Crystal record: TiVCu2Ge4 (P4mm)

TiVCu2Ge4 was built from NbVCu2Ge4 (P4mm) by replacing Nb by Ti.

Structure relaxed by PBEsol in our DFT code. Relaxed separately: the machine-learned potential PET-OMAD-S.

Computing times, on virtual CPUs of a shared AMD EPYC server
Method | k-points | One run
PBEsol (our DFT code) | 10×10×4 | 54 s on 1 CPU
r2SCAN (our DFT code) | 10×10×4 | 80 s on 1 CPU
OFR2 (VASP) | 10×10×4 | not given
HSE12 (our DFT code) | 8×8×3 | 71 s on 4 CPUs
HSE06 (our DFT code) | 8×8×3 | 64 s on 4 CPUs
PET-OMAD-S | n/a | under 1 s on 1 CPU
One run is the wall time to compute the 8-atom cell from scratch, at fixed geometry with those k-points, plus any analysis of its bands, orbitals and charges, which differs between methods.

The resistivity is only the part that phonons cause in a perfect, ordered crystal, by the Boltzmann equation with harmonic phonons and no thermal expansion. In tests, half of 74 compounds measured 1.1 to 2 times r2SCAN's value, or 1.2 to 2.1 times PBEsol's, in part from their defects. A quarter measured more, carbides often several times as much, and a few about a third less than was computed. The mean over directions is the inverse of the mean conductivity, and is near a polycrystal's value.

Property | PBEsol | PET-OMAD-S
Formation energy (eV/atom) | −0.304 | −0.298
Volume per atom (Å³) | 14.12 | 14.10
Resistivity from phonons at 300 K (mean over directions), in μΩ cm | 33.7 | n/a
Bulk modulus (GPa) | 139 | 129

It has no band gap in PBEsol, and the states at the Fermi level are mainly V d and Ti d. It has none in HSE12 or HSE06 either.

At 0 K, PBEsol finds no imaginary vibration in a supercell of 256 atoms.

The crystal is tetragonal (P4mm). Its primitive cell in fractional coordinates:
a, b, c = 3.616, 3.616, 8.641 Å; α, β, γ = 90°, 90°, 90°
V 0.5 0.5 0.4526
Cu 0.5 0 0.7227
Cu 0 0.5 0.7227
Ge 0 0 0.5329
Ge 0.5 0.5 0.915
Ge 0.5 0 0.2298
Ge 0 0.5 0.2298
Ti 0 0 0.9945